Crystal record: Y2BiSbO6 (R3)

Y2BiSbO6 was derived from YBiO3 (R3c) by replacing 50% of the Bi by Sb in an ordered pattern. Relaxed with r2SCAN (GPAW) in place of r2SCAN (VASP), this cell has a mean distance from Bi to its 6 nearest neighbours of 2.68 Å in place of 2.61 Å, so its geometry is uncertain.

How was it computed?
We optimised the atoms and lattice with plane-wave r2SCAN in VASP, keeping the symmetry. We then ran the hybrid HSE12s (VASP) on the result. For comparison we relaxed it with PBEsol (VASP).

Computing times, on virtual CPUs of a shared Intel Xeon server
Method | k-points | One run
r2SCAN (VASP) | 5×5×5 | not given
r2SCAN (GPAW) | 5×5×5 | 12 min on 8 CPUs
PBEsol (VASP) | 5×5×5 | not given
mBJ (VASP) | 5×5×5 | not given
rMGGAC (VASP) | 5×5×5 | not given
HSE06 (VASP) | 3×3×3 | not given
HSE12s (VASP) | 3×3×3 | not given
One run is the wall time to compute the 10-atom cell from scratch, at fixed geometry with those k-points, plus any analysis of its bands, orbitals and charges, which differs between methods. Semilocal runs correct the energies, forces and stresses of HSE06 (VASP) for a coarse k-mesh, and a single run's time leaves them out.

Spin-orbit coupling is left out of the properties listed below, though the crystal holds Bi and Sb. HSE12s is a refit of the screened hybrid HSE06, with more exact exchange of half the range.

Where are the atoms?
The crystal is trigonal (R3). Its primitive cell in fractional coordinates:
a, b, c = 6.333, 6.333, 6.333 Å; α, β, γ = 58.54°, 58.54°, 58.54°
O 0.1738 0.696 0.786
O 0.696 0.786 0.1738
O 0.786 0.1738 0.696
O 0.2802 0.2004 0.6821
O 0.6821 0.2802 0.2004
O 0.2004 0.6821 0.2802
Y 0.0019 0.0019 0.0019
Y 0.4973 0.4973 0.4973
Sb 0.8062 0.8062 0.8062
Bi 0.2985 0.2985 0.2985

What does the calculation predict?
Property | Method and value
Band gap (eV) | r2SCAN gives 3.64, HSE12s gives 4.51, PBEsol gives 2.80
Formation energy (eV/atom) | r2SCAN gives −2.607, PBEsol gives −2.463
Volume per atom (Å³) | r2SCAN gives 17.37, PBEsol gives 15.72
Harmonic-mean electron mass (m_e) | r2SCAN gives 0.661, PBEsol gives 0.821

In r2SCAN the gap is indirect; the valence edge is mainly O p. In GPAW, r2SCAN gives a volume per atom of 17.73 Å³. Local-orbital PBEsol in the program SIESTA disagrees on the harmonic-mean electron mass, giving 1.125 m_e.

What is known of its stability?
At 0 K, the machine-learned potential MACE-MPA-0+D3(BJ) finds no imaginary vibration in a supercell of 80 atoms. The hybrid HSE06 in the program VASP relaxes the crystal into a higher symmetry, or very nearly so. Its r2SCAN energy of mixing from YBiO3 and YSbO3 in the R3c structure is +16 meV/atom.